Relaxed structures: RhCo11

Biaxial strain was applied to RhCo11 in the (100) plane. Positive strain is tensile. Indices refer to the conventional cell of the ordered crystal (Pmm2). On the hexagonal axes of the simpler crystal in which Co and Rh aren't told apart, (100) is of the type {11-20}. The atoms and the rest of the lattice relaxed, so that the only stress is the imposed one.

RhCo11 (Pmm2), +1.5% biaxial strain in the (100) plane, spin-polarized, relaxed in PBEsol (VASP):
{"group": "Pmm2", "cell": {"a": 2.467, "b": 12.159, "c": 4.353}, "sites": [["Co", "1b", 0, 0.5, 0.835], ["Co", "1c", 0.5, 0, 0.6664], ["Co", "1d", 0.5, 0.5, 0.3353], ["Co", "2g", 0, 0.1708, 0.8313], ["Co", "2g", 0, 0.3358, 0.1631], ["Co", "2h", 0.5, 0.1733, 0.3382], ["Co", "2h", 0.5, 0.3357, 0.6645], ["Rh", "1a", 0, 0, 0.169]]}

RhCo11 (Pmm2), +3% biaxial strain in the (100) plane, spin-polarized, relaxed in PBEsol (VASP):
{"group": "Pmm2", "cell": {"a": 2.443, "b": 12.338, "c": 4.417}, "sites": [["Co", "1b", 0, 0.5, 0.8371], ["Co", "1c", 0.5, 0, 0.6648], ["Co", "1d", 0.5, 0.5, 0.3372], ["Co", "2g", 0, 0.171, 0.8341], ["Co", "2g", 0, 0.3357, 0.1605], ["Co", "2h", 0.5, 0.1731, 0.3405], ["Co", "2h", 0.5, 0.3356, 0.6617], ["Rh", "1a", 0, 0, 0.1674]]}

RhCo11 (Pmm2), +4.5% biaxial strain in the (100) plane, spin-polarized, relaxed in PBEsol (VASP):
{"group": "Pmm2", "cell": {"a": 2.422, "b": 12.518, "c": 4.482}, "sites": [["Co", "1b", 0, 0.5, 0.8389], ["Co", "1c", 0.5, 0, 0.6631], ["Co", "1d", 0.5, 0.5, 0.339], ["Co", "2g", 0, 0.1712, 0.8365], ["Co", "2g", 0, 0.3356, 0.1583], ["Co", "2h", 0.5, 0.173, 0.3425], ["Co", "2h", 0.5, 0.3356, 0.6594], ["Rh", "1a", 0, 0, 0.1657]]}

RhCo11 (Pmm2), +4.5% biaxial strain in the (100) plane, other dimensions held, spin-polarized, relaxed in PBEsol (VASP):
{"group": "Pmm2", "cell": {"a": 2.495, "b": 12.518, "c": 4.482}, "sites": [["Co", "1b", 0, 0.5, 0.8364], ["Co", "1c", 0.5, 0, 0.6655], ["Co", "1d", 0.5, 0.5, 0.3365], ["Co", "2g", 0, 0.1708, 0.8331], ["Co", "2g", 0, 0.3357, 0.1615], ["Co", "2h", 0.5, 0.1728, 0.3394], ["Co", "2h", 0.5, 0.3354, 0.6626], ["Rh", "1a", 0, 0, 0.1683]]}
